TaNbWMo (F-43m)

The starting structure is a calculated one from the Alexandria database (agm001391026).

How was it computed?
Our DFT code relaxed the cell in r2SCAN, with our DFT code's soft PAW datasets, plane waves to 500 eV, Gaussian smearing of 0.1 eV. A copy was also relaxed with PBEsol (our DFT code).

Computing times, on virtual CPUs of a shared AMD EPYC server
Method | k-points | One run
r2SCAN (our DFT code) | 10×10×10 | 26 s on 1 CPU
PBEsol (our DFT code) | 10×10×10 | 14 s on 1 CPU
MS2 (VASP) | 10×10×10 | not given
mBEEF (VASP) | 10×10×10 | not given
HSE06 (our DFT code) | 8×8×8 | 36 s on 4 CPUs
HISS (our DFT code) | 8×8×8 | 34 s on 4 CPUs
PBEsol+DMFT (w2dynamics) | 16×16×16 | not given
One run is the wall time to compute the 4-atom cell from scratch, at fixed geometry with those k-points, plus any analysis of its bands, orbitals and charges, which differs between methods. DMFT's k-points and times are for primitive cells, which can have fewer atoms, and one run covers its bands and all the iterations of its loop.

The plasma energy is the unscreened one, from the bands' slopes on the Fermi surface, which was sampled on a fine grid of its own, and not on the k-mesh. It is not the plasmon's energy, which is shifted by transitions between bands. Among metals that have been measured, Drude fits to optical data mostly come within 10% of such values for simple and noble metals. They are up to about 40% lower for transition metals and their compounds, and lower still for strongly correlated ones. Spin-orbit coupling can matter with Ta and W: in tests on metals with 5d elements, it lowered the plasma energy by 5% typically and 17% at most. The resistivity is only the part that phonons cause in a perfect, ordered crystal, by the Boltzmann equation with harmonic phonons and no thermal expansion. ABINIT's is scaled to our DFT code's PBEsol plasma energy. In tests, half of 74 compounds measured 1.1 to 2 times r2SCAN's value, or 1.2 to 2.1 times PBEsol's, in part from their defects. A quarter measured more, carbides often several times as much, and a few about a third less than was computed. Spin-orbit coupling is left out, and can matter with Ta or W: in tests with Ta, W, Re, Ir and Pt, leaving it out put the resistivity 4 to 36% low.

Where are the atoms?
The crystal is cubic (F-43m). Its primitive cell in fractional coordinates:
a, b, c = 4.557, 4.557, 4.557 Å; α, β, γ = 60°, 60°, 60°
Nb 0.5 0.5 0.5
Mo 0.25 0.25 0.25
Ta 0 0 0
W 0.75 0.75 0.75

What does the calculation predict?
Property | Method and value
Formation energy (eV/atom) | r2SCAN gives −0.113, PBEsol gives −0.114
Volume per atom (Å³) | r2SCAN gives 16.73, PBEsol gives 16.41
Resistivity from phonons at 300 K (mean over directions), in μΩ cm | r2SCAN gives 4.9, PBEsol gives 4.2
Drude plasma energy (mean over directions), in eV | r2SCAN gives 8.03, PBEsol gives 8.17

It has no band gap in r2SCAN. It has none in HSE06 or HISS either. Dynamical mean-field theory (PBEsol+DMFT in w2dynamics; U = 3.2 eV and J = 0.53 eV on Mo d; U = 3 eV and J = 0.48 eV on Nb d) describes the paramagnet at 600 K. Such results depend on U and J. The paramagnet is a Fermi liquid. It has a mass enhancement of 1.0 and no large unscreened d moment.

What has been measured?
A sample of this composition has been made, with a cell that fits Im-3m (Senkov et al., 2011).

What is known of its stability?
At 0 K, r2SCAN finds no imaginary vibration in a supercell of 256 atoms.